Relaxed structures: Na3PSe4

In Na3PSe4, every P atom was replaced by As, Sb or Bi. Each began in the structure of Na3PSe4, and the atoms and the lattice relaxed within its symmetry.

Na3PSe4 (I-43m), relaxed in PBEsol (VASP):
{"group": "I-43m", "cell": {"a": 7.237}, "sites": [["Na", "6b", 0, 0, 0.5], ["P", "2a", 0, 0, 0], ["Se", "8c", 0.1781, 0.1781, 0.8219]]}

Na3BiSe4 (I-43m), relaxed in LDA (GPAW):
{"group": "I-43m", "cell": {"a": 7.299}, "sites": [["Bi", "2a", 0, 0, 0], ["Na", "6b", 0, 0, 0.5], ["Se", "8c", 0.2046, 0.2046, 0.7954]]}

Na3BiSe4 (I-43m), relaxed in r2SCAN (GPAW):
{"group": "I-43m", "cell": {"a": 7.54}, "sites": [["Bi", "2a", 0, 0, 0], ["Na", "6b", 0, 0, 0.5], ["Se", "8c", 0.1984, 0.1984, 0.8016]]}

Na3AsSe4 (I-43m), held on the lattice of Na3PSe4, relaxed in PBEsol (VASP):
{"group": "I-43m", "cell": {"a": 7.237}, "sites": [["As", "2a", 0, 0, 0], ["Na", "6b", 0, 0, 0.5], ["Se", "8c", 0.1873, 0.1873, 0.8127]]}
